Relaxed structures: Ti2Si2MoC5

In Ti2Si2MoC5, one Ti atom in 8 (site 1 of 2) was replaced by Mg, Hf or Pt. All runs used one cell of 40 atoms, in which the atoms and the lattice relaxed.

Ti2Si2MoC5 (P3m1), relaxed in r2SCAN (VASP):
{"group": "P3m1", "cell": {"a": 3.191, "c": 13.573}, "sites": [["C", "1a", 0, 0, 0.0556], ["C", "1a", 0, 0, 0.4505], ["C", "1b", "1/3", "2/3", 0.6649], ["C", "1c", "2/3", "1/3", 0.2359], ["C", "1c", "2/3", "1/3", 0.8474], ["Mo", "1c", "2/3", "1/3", 0.3918], ["Si", "1a", 0, 0, 0.1925], ["Si", "1b", "1/3", "2/3", 0.8048], ["Ti", "1a", 0, 0, 0.606], ["Ti", "1c", "2/3", "1/3", 0.0006]]}

Ti2Si2MoC5 (P3m1), relaxed in PBEsol (VASP):
{"group": "P3m1", "cell": {"a": 3.174, "c": 13.532}, "sites": [["C", "1a", 0, 0, 0.6644], ["C", "1b", "1/3", "2/3", 0.0555], ["C", "1b", "1/3", "2/3", 0.4504], ["C", "1c", "2/3", "1/3", 0.2369], ["C", "1c", "2/3", "1/3", 0.8476], ["Mo", "1c", "2/3", "1/3", 0.3916], ["Si", "1a", 0, 0, 0.805], ["Si", "1b", "1/3", "2/3", 0.193], ["Ti", "1b", "1/3", "2/3", 0.6053], ["Ti", "1c", "2/3", "1/3", 0.0002]]}

Mg substituting for Ti (site 1 of 2) in Ti2Si2MoC5 (P3m1), 1 in 8, relaxed in r2SCAN (VASP):
{"group": "P3m1", "cell": {"a": 6.381, "c": 13.672}, "sites": [["C", "1a", 0, 0, 0.5609], ["C", "1a", 0, 0, 0.9443], ["C", "1b", "1/3", "2/3", 0.3318], ["C", "1c", "2/3", "1/3", 0.1485], ["C", "1c", "2/3", "1/3", 0.7643], ["C", "3d", 0.0012, 0.5006, 0.9442], ["C", "3d", 0.1664, 0.3327, 0.1513], ["C", "3d", 0.1667, 0.3334, 0.7639], ["C", "3d", 0.3541, 0.1771, 0.3307], ["C", "3d", 0.5016, 0.0031, 0.5507], ["Mg", "1a", 0, 0, 0.394], ["Mo", "1c", "2/3", "1/3", 0.6103], ["Mo", "3d", 0.1689, 0.3377, 0.6111], ["Si", "1a", 0, 0, 0.8094], ["Si", "1b", "1/3", "2/3", 0.1944], ["Si", "3d", 0.3352, 0.1676, 0.1944], ["Si", "3d", 0.5002, 0.0004, 0.8093], ["Ti", "1c", "2/3", "1/3", 0.999], ["Ti", "3d", 0.1666, 0.3332, 0.0007], ["Ti", "3d", 0.5007, 0.0013, 0.3914]]}

Mg substituting for Ti (site 1 of 2) in Ti2Si2MoC5 (P3m1), 1 in 8, relaxed in PBEsol (VASP):
{"group": "P3m1", "cell": {"a": 6.345, "c": 13.65}, "sites": [["C", "1a", 0, 0, 0.5614], ["C", "1a", 0, 0, 0.9444], ["C", "1b", "1/3", "2/3", 0.3323], ["C", "1c", "2/3", "1/3", 0.1482], ["C", "1c", "2/3", "1/3", 0.7635], ["C", "3d", 0.0012, 0.5006, 0.9443], ["C", "3d", 0.1664, 0.3328, 0.151], ["C", "3d", 0.1668, 0.3335, 0.7633], ["C", "3d", 0.3566, 0.1783, 0.3308], ["C", "3d", 0.5014, 0.0028, 0.5502], ["Mg", "1a", 0, 0, 0.3959], ["Mo", "1c", "2/3", "1/3", 0.6105], ["Mo", "3d", 0.1691, 0.3381, 0.6113], ["Si", "1a", 0, 0, 0.8089], ["Si", "1b", "1/3", "2/3", 0.1941], ["Si", "3d", 0.3351, 0.1676, 0.1938], ["Si", "3d", 0.5002, 0.0004, 0.8087], ["Ti", "1c", "2/3", "1/3", 0.9992], ["Ti", "3d", 0.1666, 0.3332, 0.0008], ["Ti", "3d", 0.5, 0, 0.3929]]}

Hf substituting for Ti (site 1 of 2) in Ti2Si2MoC5 (P3m1), 1 in 8, relaxed in r2SCAN (VASP):
{"group": "P3m1", "cell": {"a": 6.403, "c": 13.611}, "sites": [["C", "1a", 0, 0, 0.563], ["C", "1a", 0, 0, 0.9444], ["C", "1b", "1/3", "2/3", 0.3335], ["C", "1c", "2/3", "1/3", 0.1502], ["C", "1c", "2/3", "1/3", 0.7649], ["C", "3d", 0.0005, 0.5003, 0.9446], ["C", "3d", 0.1665, 0.3331, 0.1517], ["C", "3d", 0.1669, 0.3337, 0.7649], ["C", "3d", 0.3421, 0.171, 0.3327], ["C", "3d", 0.502, 0.004, 0.5484], ["Hf", "1a", 0, 0, 0.4002], ["Mo", "1c", "2/3", "1/3", 0.6098], ["Mo", "3d", 0.1706, 0.3411, 0.6092], ["Si", "1a", 0, 0, 0.808], ["Si", "1b", "1/3", "2/3", 0.194], ["Si", "3d", 0.0001, 0.5001, 0.8081], ["Si", "3d", 0.3346, 0.1673, 0.1936], ["Ti", "1c", "2/3", "1/3", 0.9981], ["Ti", "3d", 0.0001, 0.5, 0.3925], ["Ti", "3d", 0.1666, 0.3332, 0.9989]]}

Hf substituting for Ti (site 1 of 2) in Ti2Si2MoC5 (P3m1), 1 in 8, relaxed in PBEsol (VASP):
{"group": "P3m1", "cell": {"a": 6.369, "c": 13.579}, "sites": [["C", "1a", 0, 0, 0.5651], ["C", "1a", 0, 0, 0.9444], ["C", "1b", "1/3", "2/3", 0.3334], ["C", "1c", "2/3", "1/3", 0.15], ["C", "1c", "2/3", "1/3", 0.7644], ["C", "3d", 0.0006, 0.5003, 0.9447], ["C", "3d", 0.1665, 0.333, 0.1514], ["C", "3d", 0.1668, 0.3337, 0.764], ["C", "3d", 0.342, 0.171, 0.3331], ["C", "3d", 0.5026, 0.0052, 0.5478], ["Hf", "1a", 0, 0, 0.4021], ["Mo", "1c", "2/3", "1/3", 0.6106], ["Mo", "3d", 0.1715, 0.3429, 0.6094], ["Si", "1a", 0, 0, 0.8075], ["Si", "1b", "1/3", "2/3", 0.1935], ["Si", "3d", 0.0001, 0.5001, 0.8076], ["Si", "3d", 0.3344, 0.1672, 0.1934], ["Ti", "1c", "2/3", "1/3", 0.9986], ["Ti", "3d", 0.0007, 0.5004, 0.3929], ["Ti", "3d", 0.1665, 0.3331, 0.9993]]}

Pt substituting for Ti (site 1 of 2) in Ti2Si2MoC5 (P3m1), 1 in 8, relaxed in r2SCAN (VASP):
{"group": "P3m1", "cell": {"a": 6.357, "c": 13.644}, "sites": [["C", "1a", 0, 0, 0.5447], ["C", "1a", 0, 0, 0.9451], ["C", "1b", "1/3", "2/3", 0.3346], ["C", "1c", "2/3", "1/3", 0.1523], ["C", "1c", "2/3", "1/3", 0.7635], ["C", "3d", 0.0015, 0.5008, 0.5515], ["C", "3d", 0.166, 0.332, 0.7643], ["C", "3d", 0.1669, 0.3339, 0.1522], ["C", "3d", 0.3373, 0.1687, 0.3327], ["C", "3d", 0.5001, 0.0002, 0.9439], ["Mo", "1c", "2/3", "1/3", 0.6083], ["Mo", "3d", 0.1635, 0.3271, 0.6095], ["Pt", "1a", 0, 0, 0.3958], ["Si", "1a", 0, 0, 0.8084], ["Si", "1b", "1/3", "2/3", 0.1958], ["Si", "3d", 0, 0.5, 0.8077], ["Si", "3d", 0.3329, 0.1664, 0.1937], ["Ti", "1c", "2/3", "1/3", 0.9992], ["Ti", "3d", 0.0023, 0.5012, 0.3957], ["Ti", "3d", 0.1667, 0.3333, 0.9996]]}

Pt substituting for Ti (site 1 of 2) in Ti2Si2MoC5 (P3m1), 1 in 8, relaxed in PBEsol (VASP):
{"group": "P3m1", "cell": {"a": 6.322, "c": 13.601}, "sites": [["C", "1a", 0, 0, 0.5413], ["C", "1a", 0, 0, 0.9455], ["C", "1b", "1/3", "2/3", 0.3359], ["C", "1c", "2/3", "1/3", 0.152], ["C", "1c", "2/3", "1/3", 0.7623], ["C", "3d", 0.0034, 0.5017, 0.5518], ["C", "3d", 0.1659, 0.3319, 0.7635], ["C", "3d", 0.1671, 0.3341, 0.1524], ["C", "3d", 0.3376, 0.1688, 0.3335], ["C", "3d", 0.5, 0, 0.944], ["Mo", "1c", "2/3", "1/3", 0.6078], ["Mo", "3d", 0.1621, 0.3243, 0.6097], ["Pt", "1a", 0, 0, 0.3932], ["Si", "1a", 0, 0, 0.8078], ["Si", "1b", "1/3", "2/3", 0.1963], ["Si", "3d", 0.3333, 0.1666, 0.1935], ["Si", "3d", 0.5001, 0.0001, 0.807], ["Ti", "1c", "2/3", "1/3", 0.9994], ["Ti", "3d", 0.0024, 0.5012, 0.3973], ["Ti", "3d", 0.1667, 0.3334, 0.0001]]}
